Relaxed structures: YRu4Si6

In YRu4Si6, every Ru atom was replaced by Ni or Rh. Each began in the structure of YRu4Si6, and the atoms and the lattice relaxed within its symmetry.

YRu4Si6 (I-42m), relaxed in MS0 (VASP):
{"group": "I-42m", "cell": {"a": 6.31, "c": 8.842}, "sites": [["Ru", "8i", 0.1722, 0.1722, 0.5888], ["Si", "4c", 0, 0.5, 0], ["Si", "8i", 0.1834, 0.1834, 0.3047], ["Y", "2a", 0, 0, 0]]}

YNi4Si6 (I-42m), relaxed in PBEsol (GPAW):
{"group": "I-42m", "cell": {"a": 6.042, "c": 8.372}, "sites": [["Ni", "8i", 0.1633, 0.1633, 0.5996], ["Si", "4c", 0, 0.5, 0], ["Si", "8i", 0.2001, 0.2001, 0.319], ["Y", "2a", 0, 0, 0]]}

YNi4Si6 (I-42m), relaxed in MS0 (VASP):
{"group": "I-42m", "cell": {"a": 6.037, "c": 8.374}, "sites": [["Ni", "8i", 0.1641, 0.1641, 0.5993], ["Si", "4c", 0, 0.5, 0], ["Si", "8i", 0.1983, 0.1983, 0.319], ["Y", "2a", 0, 0, 0]]}

YRh4Si6 (I-42m), relaxed in PBEsol (GPAW):
{"group": "I-42m", "cell": {"a": 6.37, "c": 8.681}, "sites": [["Rh", "8i", 0.1809, 0.1809, 0.5922], ["Si", "4c", 0, 0.5, 0], ["Si", "8i", 0.1751, 0.1751, 0.3085], ["Y", "2a", 0, 0, 0]]}

YRh4Si6 (I-42m), relaxed in MS0 (VASP):
{"group": "I-42m", "cell": {"a": 6.376, "c": 8.68}, "sites": [["Rh", "8i", 0.1812, 0.1812, 0.5917], ["Si", "4c", 0, 0.5, 0], ["Si", "8i", 0.1737, 0.1737, 0.3093], ["Y", "2a", 0, 0, 0]]}

YNi4Si6 (I-42m), held on the lattice of YRu4Si6, relaxed in r2SCAN (VASP):
{"group": "I-42m", "cell": {"a": 6.325, "c": 8.839}, "sites": [["Ni", "8i", 0.1615, 0.1615, 0.6065], ["Si", "4c", 0, 0.5, 0], ["Si", "8i", 0.1993, 0.1993, 0.3265], ["Y", "2a", 0, 0, 0]]}

YNi4Si6 (I-42m), held on the lattice of YRu4Si6, relaxed in PBEsol (GPAW):
{"group": "I-42m", "cell": {"a": 6.293, "c": 8.84}, "sites": [["Ni", "8i", 0.1629, 0.1629, 0.6031], ["Si", "4c", 0, 0.5, 0], ["Si", "8i", 0.1985, 0.1985, 0.3225], ["Y", "2a", 0, 0, 0]]}

YNi4Si6 (I-42m), held on the lattice of YRu4Si6, relaxed in MS0 (VASP):
{"group": "I-42m", "cell": {"a": 6.31, "c": 8.841}, "sites": [["Ni", "8i", 0.1649, 0.1649, 0.6027], ["Si", "4c", 0, 0.5, 0], ["Si", "8i", 0.1954, 0.1954, 0.3225], ["Y", "2a", 0, 0, 0]]}
